Relaxed structures: Cs2BiOF5

In Cs2BiOF5, every Cs atom was replaced by Na, K, Rb or Tl. Each began in the structure of Cs2BiOF5, and the atoms and the lattice relaxed within its symmetry.

Cs2BiOF5 (I4mm), relaxed in HSE06 (our DFT code) (doubtful: two programs disagree under PBEsol):
{"group": "I4mm", "cell": {"a": 6.607, "c": 9.897}, "sites": [["Bi", "2a", 0, 0, 0.2418], ["Cs", "4b", 0, 0.5, 0.4923], ["F", "2a", 0, 0, 0.4471], ["F", "8c", 0.2185, 0.2185, 0.27], ["O", "2a", 0, 0, 0.0477]]}

Cs2BiOF5 (I4mm), relaxed in PBE0 (our DFT code):
{"group": "I4mm", "cell": {"a": 6.601, "c": 9.897}, "sites": [["Bi", "2a", 0, 0, 0.2418], ["Cs", "4b", 0, 0.5, 0.4922], ["F", "2a", 0, 0, 0.4471], ["F", "8c", 0.2187, 0.2187, 0.27], ["O", "2a", 0, 0, 0.0477]]}

Na2BiOF5 (I4mm), unstable to distortion according to a learned potential, relaxed in PBEsol (our DFT code):
{"group": "I4mm", "cell": {"a": 5.671, "c": 9.676}, "sites": [["Bi", "2a", 0, 0, 0.2482], ["F", "2a", 0, 0, 0.4643], ["F", "8c", 0.2481, 0.2481, 0.7931], ["Na", "4b", 0, 0.5, 0.4343], ["O", "2a", 0, 0, 0.0475]]}

Na2BiOF5 (I4mm), unstable to distortion according to a learned potential, relaxed in r2SCAN (our DFT code):
{"group": "I4mm", "cell": {"a": 5.591, "c": 9.611}, "sites": [["Bi", "2a", 0, 0, 0.247], ["F", "2a", 0, 0, 0.4643], ["F", "8c", 0.2462, 0.2462, 0.7926], ["Na", "4b", 0, 0.5, 0.4371], ["O", "2a", 0, 0, 0.0452]]}

Na2BiOF5 (I4mm), unstable to distortion according to a learned potential, relaxed in PBE0 (our DFT code):
{"group": "I4mm", "cell": {"a": 5.753, "c": 9.818}, "sites": [["Bi", "2a", 0, 0, 0.2506], ["F", "2a", 0, 0, 0.4602], ["F", "8c", 0.2465, 0.2465, 0.2952], ["Na", "4b", 0, 0.5, 0.4272], ["O", "2a", 0, 0, 0.055]]}

Na2BiOF5 (I4mm), unstable to distortion according to a learned potential, relaxed in LDA (CP2K):
{"group": "I4mm", "cell": {"a": 5.393, "c": 9.439}, "sites": [["Bi", "2a", 0, 0, 0.2421], ["F", "2a", 0, 0, 0.4679], ["F", "8c", 0.2382, 0.2382, 0.7907], ["Na", "4b", 0, 0.5, 0.4462], ["O", "2a", 0, 0, 0.0358]]}

K2BiOF5 (I4mm), unstable to distortion according to a learned potential, relaxed in PBEsol (our DFT code) (doubtful: two programs disagree under PBEsol):
{"group": "I4mm", "cell": {"a": 5.943, "c": 9.646}, "sites": [["Bi", "2a", 0, 0, 0.2439], ["F", "2a", 0, 0, 0.4595], ["F", "8c", 0.2426, 0.2426, 0.2785], ["K", "4b", 0, 0.5, 0.4706], ["O", "2a", 0, 0, 0.0424]]}

K2BiOF5 (I4mm), unstable to distortion according to a learned potential, relaxed in r2SCAN (our DFT code) (doubtful: two programs disagree under PBEsol):
{"group": "I4mm", "cell": {"a": 5.907, "c": 9.414}, "sites": [["Bi", "2a", 0, 0, 0.2425], ["F", "2a", 0, 0, 0.4619], ["F", "8c", 0.2435, 0.2435, 0.2759], ["K", "4b", 0, 0.5, 0.4781], ["O", "2a", 0, 0, 0.0368]]}

K2BiOF5 (I4mm), unstable to distortion according to a learned potential, relaxed in PBE0 (our DFT code):
{"group": "I4mm", "cell": {"a": 6.034, "c": 9.806}, "sites": [["Bi", "2a", 0, 0, 0.2448], ["F", "2a", 0, 0, 0.4542], ["F", "8c", 0.2367, 0.2367, 0.2795], ["K", "4b", 0, 0.5, 0.4677], ["O", "2a", 0, 0, 0.0486]]}

K2BiOF5 (I4mm), unstable to distortion according to a learned potential, relaxed in LDA (CP2K):
{"group": "I4mm", "cell": {"a": 5.673, "c": 9.383}, "sites": [["Bi", "2a", 0, 0, 0.2405], ["F", "2a", 0, 0, 0.4645], ["F", "8c", 0.247, 0.247, 0.7774], ["K", "4b", 0, 0.5, 0.4766], ["O", "2a", 0, 0, 0.0333]]}

Rb2BiOF5 (I4mm), unstable to distortion according to a learned potential, relaxed in PBEsol (our DFT code) (doubtful: two programs disagree under PBEsol):
{"group": "I4mm", "cell": {"a": 6.171, "c": 9.562}, "sites": [["Bi", "2a", 0, 0, 0.2423], ["F", "2a", 0, 0, 0.4584], ["F", "8c", 0.235, 0.235, 0.2729], ["O", "2a", 0, 0, 0.0393], ["Rb", "4b", 0, 0.5, 0.4847]]}

Rb2BiOF5 (I4mm), unstable to distortion according to a learned potential, relaxed in r2SCAN (our DFT code) (doubtful: two programs disagree under PBEsol):
{"group": "I4mm", "cell": {"a": 6.166, "c": 9.355}, "sites": [["Bi", "2a", 0, 0, 0.2409], ["F", "2a", 0, 0, 0.4602], ["F", "8c", 0.2348, 0.2348, 0.2706], ["O", "2a", 0, 0, 0.0343], ["Rb", "4b", 0, 0.5, 0.4916]]}

Rb2BiOF5 (I4mm), unstable to distortion according to a learned potential, relaxed in PBE0 (our DFT code):
{"group": "I4mm", "cell": {"a": 6.278, "c": 9.748}, "sites": [["Bi", "2a", 0, 0, 0.2431], ["F", "2a", 0, 0, 0.4524], ["F", "8c", 0.2289, 0.2289, 0.274], ["O", "2a", 0, 0, 0.0459], ["Rb", "4b", 0, 0.5, 0.4818]]}

Rb2BiOF5 (I4mm), unstable to distortion according to a learned potential, relaxed in LDA (CP2K):
{"group": "I4mm", "cell": {"a": 5.952, "c": 9.175}, "sites": [["Bi", "2a", 0, 0, 0.2391], ["F", "2a", 0, 0, 0.4657], ["F", "8c", 0.2433, 0.2433, 0.2712], ["O", "2a", 0, 0, 0.0277], ["Rb", "4b", 0, 0.5, 0.492]]}

Tl2BiOF5 (I4mm), unstable to distortion according to a learned potential, relaxed in PBEsol (our DFT code) (doubtful: two programs disagree under PBEsol):
{"group": "I4mm", "cell": {"a": 5.992, "c": 9.706}, "sites": [["Bi", "2a", 0, 0, 0.2415], ["F", "2a", 0, 0, 0.4559], ["F", "8c", 0.2408, 0.2408, 0.2758], ["O", "2a", 0, 0, 0.0404], ["Tl", "4b", 0, 0.5, 0.4801]]}

Tl2BiOF5 (I4mm), unstable to distortion according to a learned potential, relaxed in r2SCAN (our DFT code) (doubtful: two programs disagree under PBEsol):
{"group": "I4mm", "cell": {"a": 6.022, "c": 9.585}, "sites": [["Bi", "2a", 0, 0, 0.2407], ["F", "2a", 0, 0, 0.4561], ["F", "8c", 0.2391, 0.2391, 0.2746], ["O", "2a", 0, 0, 0.0379], ["Tl", "4b", 0, 0.5, 0.484]]}

Tl2BiOF5 (I4mm), unstable to distortion according to a learned potential, relaxed in PBE0 (our DFT code):
{"group": "I4mm", "cell": {"a": 6.2, "c": 9.948}, "sites": [["Bi", "2a", 0, 0, 0.2432], ["F", "2a", 0, 0, 0.449], ["F", "8c", 0.2311, 0.2311, 0.2772], ["O", "2a", 0, 0, 0.0494], ["Tl", "4b", 0, 0.5, 0.4754]]}

Tl2BiOF5 (I4mm), unstable to distortion according to a learned potential, relaxed in LDA (CP2K):
{"group": "I4mm", "cell": {"a": 5.799, "c": 9.505}, "sites": [["Bi", "2a", 0, 0, 0.2387], ["F", "2a", 0, 0, 0.4597], ["F", "8c", 0.2481, 0.2481, 0.2746], ["O", "2a", 0, 0, 0.033], ["Tl", "4b", 0, 0.5, 0.4856]]}

Tl2BiOF5 (I4mm), held on the lattice of Cs2BiOF5, relaxed in HSE06 (our DFT code) (doubtful: two programs disagree under PBEsol):
{"group": "I4mm", "cell": {"a": 6.607, "c": 9.896}, "sites": [["Bi", "2a", 0, 0, 0.2476], ["F", "2a", 0, 0, 0.4525], ["F", "8c", 0.2186, 0.2186, 0.2827], ["O", "2a", 0, 0, 0.0534], ["Tl", "4b", 0, 0.5, 0.4584]]}

Tl2BiOF5 (I4mm), held on the lattice of Cs2BiOF5, relaxed in PBEsol (our DFT code) (doubtful: two programs disagree under PBEsol):
{"group": "I4mm", "cell": {"a": 6.467, "c": 9.689}, "sites": [["Bi", "2a", 0, 0, 0.2467], ["F", "2a", 0, 0, 0.4588], ["F", "8c", 0.2253, 0.2253, 0.2829], ["O", "2a", 0, 0, 0.0463], ["Tl", "4b", 0, 0.5, 0.4589]]}

Tl2BiOF5 (I4mm), held on the lattice of Cs2BiOF5, relaxed in r2SCAN (our DFT code) (doubtful: two programs disagree under PBEsol):
{"group": "I4mm", "cell": {"a": 6.504, "c": 9.61}, "sites": [["Bi", "2a", 0, 0, 0.2455], ["F", "2a", 0, 0, 0.4582], ["F", "8c", 0.2233, 0.2233, 0.2815], ["O", "2a", 0, 0, 0.044], ["Tl", "4b", 0, 0.5, 0.4637]]}

Tl2BiOF5 (I4mm), held on the lattice of Cs2BiOF5, relaxed in PBE0 (our DFT code):
{"group": "I4mm", "cell": {"a": 6.602, "c": 9.897}, "sites": [["Bi", "2a", 0, 0, 0.2477], ["F", "2a", 0, 0, 0.4525], ["F", "8c", 0.2188, 0.2188, 0.2828], ["O", "2a", 0, 0, 0.0535], ["Tl", "4b", 0, 0.5, 0.458]]}

Tl2BiOF5 (I4mm), held on the lattice of Cs2BiOF5, relaxed in LDA (CP2K):
{"group": "I4mm", "cell": {"a": 6.3, "c": 9.299}, "sites": [["Bi", "2a", 0, 0, 0.2423], ["F", "2a", 0, 0, 0.4651], ["F", "8c", 0.2306, 0.2306, 0.281], ["O", "2a", 0, 0, 0.0329], ["Tl", "4b", 0, 0.5, 0.4684]]}
